Relaxed structures: W4Se7S

Sheets with different numbers of (0001) layers were taken from layered W4Se7S, stacked as in the bulk. Each sheet stands free in vacuum, and its atoms and in-plane lattice relaxed.

W4Se7S (R3m), relaxed in r2SCAN+D3(BJ) (VASP):
{"group": "R3m", "cell": {"a": 6.568, "c": 19.533}, "sites": [["S", "3a", 0, 0, 0.244], ["Se", "3a", 0, 0, 0.0798], ["Se", "9b", 0.1667, 0.3334, 0.4148], ["Se", "9b", 0.1668, 0.3336, 0.5856], ["W", "3a", 0, 0, 0.5002], ["W", "9b", 0.1684, 0.3367, 0.8334]]}

W4Se7S (R3m), relaxed in PBE+D3(BJ) (VASP):
{"group": "R3m", "cell": {"a": 6.536, "c": 19.064}, "sites": [["S", "3a", 0, 0, 0.7533], ["Se", "3a", 0, 0, 0.9232], ["Se", "9b", 0.0002, 0.5001, 0.7447], ["Se", "9b", 0.1667, 0.3334, 0.255], ["W", "3a", 0, 0, 0.4998], ["W", "9b", 0.0032, 0.5016, 0.4999]]}

A sheet of W4Se7S (R3m), 1 layer, relaxed in r2SCAN+D3(BJ) (VASP):
12
Lattice="6.57 0 0 -3.285 5.6898 0 0 0 16.4028" pbc="T T F"
Se 4.927 0.947 6.515
Se 0.002 3.794 6.515
Se 3.283 3.794 6.515
S 1.642 0.948 6.684
W 0.017 0.01 8.19
W 3.268 0.01 8.19
W -1.642 2.845 8.187
W 1.642 2.826 8.19
Se 1.642 0.948 9.892
Se 4.927 0.946 9.854
Se 0.002 3.794 9.854
Se 3.283 3.794 9.854

A sheet of W4Se7S (R3m), 1 layer, relaxed in PBE+D3(BJ) (VASP):
12
Lattice="6.5389 0 0 -3.2694 5.6628 0 0 0 16.4028" pbc="T T F"
Se 4.904 0.942 6.494
Se 0.002 3.776 6.494
Se 3.268 3.776 6.494
S 1.635 0.944 6.668
W 0.016 0.009 8.189
W 3.253 0.009 8.189
W -1.635 2.831 8.187
W 1.635 2.813 8.189
Se 1.635 0.944 9.911
Se 4.904 0.942 9.875
Se 0.002 3.776 9.875
Se 3.268 3.776 9.875

A sheet of W4Se7S (R3m), 2 layers, relaxed in r2SCAN+D3(BJ) (VASP):
24
Lattice="6.5689 0 0 -3.2845 5.6888 0 0 0 22.7577" pbc="T T F"
Se 4.927 0.946 6.425
Se 0.002 3.794 6.425
Se 3.283 3.794 6.425
S 1.642 0.948 6.594
W 0.016 0.009 8.099
W 3.269 0.009 8.099
W -1.642 2.844 8.095
W 1.642 2.826 8.099
Se 1.642 0.948 9.798
Se 4.927 0.949 9.764
Se 0 3.792 9.764
Se 3.285 3.792 9.764
Se 0.001 0 12.963
Se 3.284 0 12.963
Se 1.642 2.843 12.963
S -1.642 2.844 13.124
W -0.018 1.906 14.634
W 3.302 1.906 14.634
W -1.642 4.72 14.634
W 1.642 4.741 14.633
Se 0.002 0.001 16.299
Se 3.282 0.001 16.299
Se -1.642 2.844 16.336
Se 1.642 2.842 16.299

A sheet of W4Se7S (R3m), 2 layers, relaxed in PBE+D3(BJ) (VASP):
24
Lattice="6.537 0 0 -3.2685 5.6612 0 0 0 22.7577" pbc="T T F"
Se 4.903 0.941 6.482
Se 0.002 3.775 6.482
Se 3.266 3.775 6.482
S 1.634 0.944 6.658
W 0.015 0.008 8.178
W 3.254 0.008 8.178
W -1.634 2.831 8.173
W 1.634 2.814 8.178
Se 1.634 0.944 9.894
Se 4.903 0.945 9.864
Se -0.001 3.773 9.864
Se 3.27 3.773 9.864
Se 0.001 0 12.865
Se 3.268 0 12.865
Se 1.634 2.83 12.865
S -1.634 2.831 13.029
W -0.017 1.897 14.553
W 3.286 1.897 14.553
W -1.634 4.698 14.553
W 1.634 4.718 14.555
Se 0.003 0.002 16.241
Se 3.266 0.002 16.241
Se 1.634 2.827 16.241
Se -1.634 2.831 16.276
